Relaxed structures: Fe4PtPdNi2

Hydrostatic pressure was applied to Fe4PtPdNi2. The atoms and the lattice relaxed at each pressure.

Fe4PtPdNi2 (Cmmm), spin-polarized, relaxed in LDA (our DFT code) (doubtful):
{"group": "Cmmm", "cell": {"a": 5.143, "b": 10.199, "c": 3.563}, "sites": [["Fe", "8p", 0.25, 0.3657, 0], ["Ni", "4j", 0, 0.25, 0.5], ["Pd", "2c", 0, 0.5, 0.5], ["Pt", "2d", 0, 0, 0.5]]}

Fe4PtPdNi2 (Cmmm), spin-polarized, relaxed in r2SCAN+rVV10 (our DFT code) (doubtful):
{"group": "Cmmm", "cell": {"a": 5.279, "b": 10.445, "c": 3.604}, "sites": [["Fe", "8p", 0.2499, 0.3663, 0], ["Ni", "4j", 0, 0.25, 0.5], ["Pd", "2c", 0, 0.5, 0.5], ["Pt", "2d", 0, 0, 0.5]]}

Fe4PtPdNi2 (Cmmm), at 2.5 GPa, spin-polarized, relaxed in PBEsol (VASP) (doubtful):
{"group": "Cmmm", "cell": {"a": 5.177, "b": 10.266, "c": 3.596}, "sites": [["Fe", "8p", 0.2499, 0.3666, 0], ["Ni", "4j", 0, 0.25, 0.5], ["Pd", "2c", 0, 0.5, 0.5], ["Pt", "2d", 0, 0, 0.5]]}

Fe4PtPdNi2 (Cmmm), at 2.5 GPa, spin-polarized, relaxed in LDA (our DFT code) (doubtful):
{"group": "Cmmm", "cell": {"a": 5.126, "b": 10.165, "c": 3.551}, "sites": [["Fe", "8p", 0.2499, 0.3657, 0], ["Ni", "4j", 0, 0.2501, 0.5], ["Pd", "2c", 0, 0.5, 0.5], ["Pt", "2d", 0, 0, 0.5]]}

Fe4PtPdNi2 (Cmmm), at 2.5 GPa, spin-polarized, relaxed in r2SCAN+rVV10 (our DFT code) (doubtful):
{"group": "Cmmm", "cell": {"a": 5.254, "b": 10.399, "c": 3.592}, "sites": [["Fe", "8p", 0.2498, 0.3663, 0], ["Ni", "4j", 0, 0.2501, 0.5], ["Pd", "2c", 0, 0.5, 0.5], ["Pt", "2d", 0, 0, 0.5]]}

Fe4PtPdNi2 (Cmmm), at 5 GPa, spin-polarized, relaxed in PBEsol (VASP) (doubtful):
{"group": "Cmmm", "cell": {"a": 5.159, "b": 10.231, "c": 3.583}, "sites": [["Fe", "8p", 0.2499, 0.3665, 0], ["Ni", "4j", 0, 0.2501, 0.5], ["Pd", "2c", 0, 0.5, 0.5], ["Pt", "2d", 0, 0, 0.5]]}

Fe4PtPdNi2 (Cmmm), at 5 GPa, spin-polarized, relaxed in LDA (our DFT code) (doubtful):
{"group": "Cmmm", "cell": {"a": 5.109, "b": 10.13, "c": 3.539}, "sites": [["Fe", "8p", 0.25, 0.1343, 0], ["Ni", "4j", 0, 0.2501, 0.5], ["Pd", "2c", 0, 0.5, 0.5], ["Pt", "2d", 0, 0, 0.5]]}

Fe4PtPdNi2 (Cmmm), at 5 GPa, spin-polarized, relaxed in r2SCAN+rVV10 (our DFT code) (doubtful):
{"group": "Cmmm", "cell": {"a": 5.231, "b": 10.357, "c": 3.58}, "sites": [["Fe", "8p", 0.2497, 0.3663, 0], ["Ni", "4j", 0, 0.2501, 0.5], ["Pd", "2c", 0, 0.5, 0.5], ["Pt", "2d", 0, 0, 0.5]]}

Fe4PtPdNi2 (Cmmm), at 10 GPa, spin-polarized, relaxed in PBEsol (VASP):
{"group": "Cmmm", "cell": {"a": 5.126, "b": 10.166, "c": 3.558}, "sites": [["Fe", "8p", 0.2496, 0.3664, 0], ["Ni", "4j", 0, 0.2501, 0.5], ["Pd", "2c", 0, 0.5, 0.5], ["Pt", "2d", 0, 0, 0.5]]}

Fe4PtPdNi2 (Cmmm), at 10 GPa, spin-polarized, relaxed in LDA (our DFT code):
{"group": "Cmmm", "cell": {"a": 5.078, "b": 10.068, "c": 3.517}, "sites": [["Fe", "8p", 0.2498, 0.3657, 0], ["Ni", "4j", 0, 0.2502, 0.5], ["Pd", "2c", 0, 0.5, 0.5], ["Pt", "2d", 0, 0, 0.5]]}

Fe4PtPdNi2 (Cmmm), at 10 GPa, spin-polarized, relaxed in r2SCAN+rVV10 (our DFT code):
{"group": "Cmmm", "cell": {"a": 5.191, "b": 10.274, "c": 3.559}, "sites": [["Fe", "8p", 0.2495, 0.3663, 0], ["Ni", "4j", 0, 0.2502, 0.5], ["Pd", "2c", 0, 0.5, 0.5], ["Pt", "2d", 0, 0, 0.5]]}
